Relaxed structures: NbWSe4

Sheets with different numbers of (010) layers were taken from layered NbWSe4, stacked as in the bulk. Indices refer to the conventional cell of the ordered crystal (Pmmn). On the hexagonal axes of the simpler crystal in which Nb and W aren't told apart, (010) is of the type {0001}. Each sheet stands free in vacuum, and its atoms and in-plane lattice relaxed.

A sheet of NbWSe4 (Pmmn), 1 layer, relaxed in PBE+D3(BJ) (VASP):
6
Lattice="5.8258 0 0 0 3.367 0 0 0 16.4288" pbc="T T F"
Se 3.416 1.684 6.495
Se 0.466 0 6.57
Nb 2.488 0 8.214
W 5.282 1.684 8.214
Se 0.466 0 9.858
Se 3.416 1.684 9.933

A sheet of NbWSe4 (Pmmn), 2 layers, relaxed in PBE+D3(BJ) (VASP):
12
Lattice="5.8082 0 0 0 3.3545 0 0 0 22.7306" pbc="T T F"
Se 3.415 1.677 6.474
Se 0.469 0 6.553
Nb 2.485 0 8.204
W 5.273 1.677 8.209
Se 0.473 0 9.849
Se 3.409 1.677 9.92
Se 2.399 0 12.811
Se 5.336 1.677 12.882
W 0.535 0 14.521
Nb 3.323 1.677 14.527
Se 5.339 1.677 16.177
Se 2.393 0 16.257
